Crystal record: TiSi5C5Sn (P3m1)

TiSi5C5Sn was derived from GeSi5C5Sn (P3m1; itself made from SiC by substitution) by replacing Ge by Ti.

Method
Structure relaxed by rev-vdW-DF2 in the program VASP.

Computing times, on virtual CPUs of a shared server
Method | k-points | One run
rev-vdW-DF2 (VASP) | 13×13×2 | 3.3 min on 6 CPUs
One run is the wall time to compute the 12-atom cell from scratch, at fixed geometry with those k-points, plus any analysis of its bands, orbitals and charges, which differs between methods.

A machine-learned potential finds that this structure, once disturbed, distorts and gains at least 92 meV per atom. The density of states is a broadened average over interpolated bands, and can be 20% or more from the value at the Fermi level itself. The formation energy's elemental references include diamond-cubic C. The spins were started parallel, and another order may lie lower.

Properties
Formation energy (eV/atom): rev-vdW-DF2 gives −0.088
Spin moment per atom (μB): rev-vdW-DF2 gives 0.02
Volume per atom (Å³): rev-vdW-DF2 gives 12.39
Density of states within 0.4 eV of E_F (states/eV per atom): rev-vdW-DF2 gives 0.23

It has no band gap in rev-vdW-DF2, and the states at the Fermi level are mainly Ti d.

Structure
The crystal is trigonal (P3m1). Its primitive cell in extended XYZ format, in Å:
12
Lattice="1.5482 2.6816 0 -3.0965 0 0 0 0 17.9091" pbc="T T T"
C -1.548 0.894 15.199
C -1.548 0.894 7.615
C 0 1.788 12.677
C 0 0 10.153
C 0 1.788 17.703
Si 0 1.788 14.562
Si 0 0 6.949
Si 0 0 12.038
Si -1.548 0.894 9.509
Si -1.548 0.894 17.095
Ti 0 0 4.266
Sn 0 1.788 2.007